Relaxed structures: Ga4N

In Ga4N, every N atom was replaced by C, O or P. Each began in the structure of Ga4N, and the atoms and the lattice relaxed within its symmetry.

Ga4N (P-43m), unstable to distortion according to a learned potential, relaxed in rev-vdW-DF2 (VASP):
{"group": "P-43m", "cell": {"a": 4.381}, "sites": [["Ga", "4e", 0.2678, 0.2678, 0.2678], ["N", "1a", 0, 0, 0]]}

Ga4N (P-43m), unstable to distortion according to a learned potential, relaxed in LDA (GPAW):
{"group": "P-43m", "cell": {"a": 4.281}, "sites": [["Ga", "4e", 0.2715, 0.2715, 0.2715], ["N", "1a", 0, 0, 0]]}

Ga4C (P-43m), unstable to distortion according to a learned potential, relaxed in LDA (GPAW):
{"group": "P-43m", "cell": {"a": 4.26}, "sites": [["C", "1a", 0, 0, 0], ["Ga", "4e", 0.276, 0.276, 0.276]]}

Ga4O (P-43m), unstable to distortion according to a learned potential, relaxed in rev-vdW-DF2 (VASP):
{"group": "P-43m", "cell": {"a": 4.466}, "sites": [["Ga", "4e", 0.2633, 0.2633, 0.2633], ["O", "1a", 0, 0, 0]]}

Ga4O (P-43m), unstable to distortion according to a learned potential, relaxed in LDA (GPAW):
{"group": "P-43m", "cell": {"a": 4.336}, "sites": [["Ga", "4e", 0.2675, 0.2675, 0.2675], ["O", "1a", 0, 0, 0]]}

Ga4P (P-43m), unstable to distortion according to a learned potential, relaxed in rev-vdW-DF2 (VASP):
{"group": "P-43m", "cell": {"a": 4.693}, "sites": [["Ga", "4e", 0.2976, 0.2976, 0.2976], ["P", "1a", 0, 0, 0]]}

Ga4P (P-43m), unstable to distortion according to a learned potential, relaxed in LDA (GPAW):
{"group": "P-43m", "cell": {"a": 4.596}, "sites": [["Ga", "4e", 0.2987, 0.2987, 0.2987], ["P", "1a", 0, 0, 0]]}

Ga4O (P-43m), held on the lattice of Ga4N, relaxed in rev-vdW-DF2 (VASP):
{"group": "P-43m", "cell": {"a": 4.381}, "sites": [["Ga", "4e", 0.2663, 0.2663, 0.2663], ["O", "1a", 0, 0, 0]]}

Ga4O (P-43m), held on the lattice of Ga4N, relaxed in LDA (GPAW):
{"group": "P-43m", "cell": {"a": 4.281}, "sites": [["Ga", "4e", 0.2692, 0.2692, 0.2692], ["O", "1a", 0, 0, 0]]}
